Relaxed structures: TaWCO

Films of TaWCO with (11-20) faces were cut to different thicknesses. Each has the bulk's composition, and bare surfaces. Indices refer to the conventional cell of the ordered crystal (P3m1). The in-plane lattice was held at the bulk's, and all atoms relaxed.

The (11-20) surface of TaWCO (P3m1), 4.5 Å film, relaxed in PBE (VASP):
12
Lattice="6.4765 0 0 0 5.2491 0 0 0 16.0308" pbc="T T F"
O 2.758 5.088 5.638
C 5.821 5.15 6.448
Ta 4.045 0.886 6.702
W 1.249 4.603 6.733
W 0.091 1.204 8.015
O 3.544 2.522 8.015
C 0.741 3.092 8.015
Ta 5.116 3.721 8.015
Ta 4.045 0.886 9.329
W 1.249 4.603 9.298
C 5.821 5.15 9.583
O 2.758 5.088 10.393

The (11-20) surface of TaWCO (P3m1), 6.1 Å film, relaxed in PBE (VASP):
16
Lattice="6.4765 0 0 0 5.2491 0 0 0 17.5463" pbc="T T F"
C 0.343 1.122 6.371
O 3.067 4.267 6.452
Ta 4.841 0.277 6.754
W 1.19 4.796 6.935
C 5.928 3.822 7.267
O 3.286 1.415 7.567
Ta 4.013 3.258 8.117
W 0 2.039 8.196
Ta 4.013 0.634 9.429
W 0 4.664 9.35
O 3.286 4.04 9.979
C 5.928 1.198 10.28
W 1.19 2.171 10.611
Ta 4.841 2.901 10.793
O 3.067 1.642 11.095
C 0.343 3.747 11.175

The (11-20) surface of TaWCO (P3m1), 7.6 Å film, relaxed in PBE (VASP):
20
Lattice="6.4765 0 0 0 5.2491 0 0 0 19.0617" pbc="T T F"
C 0.303 0.987 6.21
O 3.173 4.43 6.412
Ta 4.975 0.141 6.781
W 1.231 4.681 6.836
C 6.026 3.699 7.323
W 0.708 2.039 7.949
O 2.695 1.716 8.102
Ta 4.096 3.27 8.13
Ta 4.158 0.803 9.531
C 6.363 1.132 9.531
O 3.009 4.295 9.531
W 6.443 4.335 9.531
Ta 4.096 3.27 10.931
O 2.695 1.716 10.959
W 0.708 2.039 11.113
C 6.026 3.699 11.738
W 1.231 4.681 12.226
Ta 4.975 0.141 12.28
O 3.173 4.43 12.65
C 0.303 0.987 12.852

The (11-20) surface of TaWCO (P3m1), 9.1 Å film, relaxed in PBE (VASP):
24
Lattice="6.4765 0 0 0 5.2491 0 0 0 20.5771" pbc="T T F"
C 0.035 0.734 5.739
O 3.048 4.974 5.867
W 1.187 4.667 6.427
Ta 4.824 5.215 6.64
C 6.036 3.532 7.148
O 2.398 2.456 7.355
W 0.557 1.731 7.619
Ta 4.112 3.028 8.118
W 0.216 4.391 9.139
Ta 4.611 0.717 9.546
C 0.414 1.142 9.506
O 3.325 4.157 9.576
O 3.325 1.532 11.002
Ta 4.611 3.341 11.031
C 0.414 3.767 11.071
W 0.216 1.767 11.438
Ta 4.112 0.403 12.459
W 0.557 4.356 12.958
O 2.398 5.08 13.222
C 6.036 0.907 13.429
Ta 4.824 2.591 13.938
W 1.187 2.042 14.15
O 3.048 2.35 14.71
C 0.035 3.358 14.838
